Crystal record: Ca2MgCdF8 (Pmm2)

This crystal was modelled from CaCdF4 (Pmmn; itself made from CaF2 by substitution) by replacing 50% of the Cd by Mg in an ordered pattern.

How was it computed?
The geometry is from PBE (Quantum ESPRESSO, 100 Ry cutoff) under symmetry constraints. Single-point runs followed with the hybrid HSE06 (VASP). Values from the machine-learned potential PET-MAD-S 1.6+D3(BJ) follow a separate relaxation.

Computing times, on virtual CPUs of a shared server
Method | k-points | One run
PBE (Quantum ESPRESSO) | 7×5×4 | 3.2 min on 8 CPUs
r2SCAN (VASP) | 7×5×4 | not given
HSE06 (VASP) | 4×3×2 | not given
PET-MAD-S 1.6+D3(BJ) | n/a | under 1 s on 1 CPU
One run is the wall time to compute the 12-atom cell from scratch, at fixed geometry with those k-points, plus any analysis of its bands, orbitals and charges, which differs between methods.

A machine-learned potential finds that this structure, once disturbed, distorts and gains at least 27 meV per atom.

Where are the atoms?
The crystal is orthorhombic, Pmm2 (No. 25), with a = 3.837 Å, b = 5.393 Å, c = 7.528 Å. Its sites are F 2h (1/2, 0.231, 0.625), 2g (0, 0.240, 0.392), 2h (1/2, 0.252, 0.125), 2g (0, 0.241, 0.858); Ca 1a (0, 0, 0.126), 1d (1/2, 1/2, 0.865); Mg 1a (0, 0, 0.625); Cd 1d (1/2, 1/2, 0.384). Ca has 8 F at 2.32 to 2.40 Å; Mg has 8 F at 2.18 to 2.29 Å; Cd has 8 F at 2.32 to 2.38 Å.

What does the calculation predict?
Method | Band gap (eV) | Formation energy (eV/atom) | Volume per atom (Å³) | Harmonic-mean electron mass (m_e)
PBE | 4.82 | −3.375 | 12.98 | 0.628
HSE06 | 6.88 | n/a | n/a | n/a
PET-MAD-S 1.6+D3(BJ) | n/a | −3.697 | 12.33 | n/a

In PBE the gap is nearly direct; the valence edge is mainly F p; the conduction edge is mainly Cd s and F s.

What is known of its stability?
At 0 K, PET-MAD-S 1.6+D3(BJ) finds it unstable against strain.